Relaxed structures: HfTiN

Biaxial strain was applied to HfTiN in the (001) plane. Positive strain is tensile. Indices refer to the conventional cell of the ordered crystal (Cmmm). The atoms and the rest of the lattice relaxed, so that the only stress is the imposed one.

HfTiN (Cmmm), -1.5% biaxial strain in the (001) plane, relaxed in PBEsol (Quantum ESPRESSO):
{"group": "Cmmm", "cell": {"a": 6.847, "b": 7.376, "c": 3.146}, "sites": [["Hf", "4i", 0, 0.2914, 0], ["N", "2a", 0, 0, 0], ["N", "2c", 0, 0.5, 0.5], ["Ti", "4h", 0.1994, 0, 0.5]]}

HfTiN (Cmmm), +1.5% biaxial strain in the (001) plane, relaxed in PBEsol (Quantum ESPRESSO):
{"group": "Cmmm", "cell": {"a": 7.055, "b": 7.601, "c": 3.099}, "sites": [["Hf", "4i", 0, 0.2923, 0], ["N", "2a", 0, 0, 0], ["N", "2c", 0, 0.5, 0.5], ["Ti", "4h", 0.198, 0, 0.5]]}

HfTiN (Cmmm), +3% biaxial strain in the (001) plane, relaxed in PBEsol (Quantum ESPRESSO):
{"group": "Cmmm", "cell": {"a": 7.159, "b": 7.713, "c": 3.079}, "sites": [["Hf", "4i", 0, 0.2933, 0], ["N", "2a", 0, 0, 0], ["N", "2c", 0, 0.5, 0.5], ["Ti", "4h", 0.1966, 0, 0.5]]}

HfTiN (Cmmm), +3% biaxial strain in the (001) plane, other dimensions held, relaxed in PBEsol (Quantum ESPRESSO):
{"group": "Cmmm", "cell": {"a": 7.159, "b": 7.713, "c": 3.121}, "sites": [["Hf", "4i", 0, 0.2933, 0], ["N", "2a", 0, 0, 0], ["N", "2c", 0, 0.5, 0.5], ["Ti", "4h", 0.1964, 0, 0.5]]}
